Crystal record: Pt3Ni7 (Pmm2)

The starting structure is a calculated one from the Alexandria database (agm003205086).

Our DFT code relaxed the cell in r2SCAN, with our DFT code's soft PAW datasets, plane waves to 500 eV, Gaussian smearing of 0.1 eV. That geometry also served for the hybrid HSE06 (our DFT code). A copy was also relaxed with PBEsol (our DFT code).

Computing times, on virtual CPUs of a shared AMD EPYC server
Method | k-points | One run
r2SCAN (our DFT code) | 11×9×2 | 90 s on 4 CPUs
r2SCAN (VASP) | 11×9×2 | not given
PBEsol (our DFT code) | 11×9×2 | 2.5 min on 1 CPU
HSE06 (our DFT code) | 10×9×2 | 2.7 min on 8 CPUs
HISS (our DFT code) | 10×9×2 | 3.2 min on 8 CPUs
PBEsol+DMFT (w2dynamics) | 14×10×4 | not given
One run is the wall time to compute the 10-atom cell from scratch, at fixed geometry with those k-points, plus any analysis of its bands, orbitals and charges, which differs between methods. DMFT's k-points and times are for primitive cells, which can have fewer atoms, and one run covers its bands and all the iterations of its loop.

r2SCAN tends to overstate a metal's moments. HSE06 tends to make a metal's bands too wide and its moments too large, so a GGA is often nearer to measurement. Bulk Pt3Ni7 was computed with parallel spins. At its relaxed geometry under PBEsol, one antiparallel start ends within 15 meV per magnetic atom, so the true order is left open. That test may not hold for r2SCAN, which finds much larger moments.

{"space_group": "Pmm2 (No. 25)", "abc_angstrom": [2.636, 3.492, 13.233], "angles": [90, 90, 90], "sites": [["Ni", "1a", 0, 0, 0.0007], ["Ni", "1a", 0, 0, 0.1813], ["Ni", "1a", 0, 0, 0.3639], ["Ni", "1a", 0, 0, 0.574], ["Ni", "1d", 0.5, 0.5, 0.0922], ["Ni", "1d", 0.5, 0.5, 0.2739], ["Ni", "1d", 0.5, 0.5, 0.9091], ["Pt", "1a", 0, 0, 0.8066], ["Pt", "1d", 0.5, 0.5, 0.4677], ["Pt", "1d", 0.5, 0.5, 0.679]]}

Formation energy (eV/atom): r2SCAN gives −0.029, PBEsol gives −0.003
Spin moment per atom (μB): r2SCAN gives 0.66, HSE06 gives 0.76, PBEsol gives 0.53
Volume per atom (Å³): r2SCAN gives 12.18, PBEsol gives 11.96
Bulk modulus (GPa): PBEsol gives 240

It has no band gap in r2SCAN, and the states at the Fermi level are mainly Ni d. It has none in HSE06 or HISS either. Dynamical mean-field theory (PBEsol+DMFT in w2dynamics; U = 8.5 eV and J = 0.93 eV on Ni d) describes the paramagnet at 600 K. Such results depend on U and J. The paramagnet is a Fermi liquid. It has a mass enhancement of 2.1 and no large unscreened d moment.

At 0 K, PBEsol finds no imaginary vibration at the zone centre.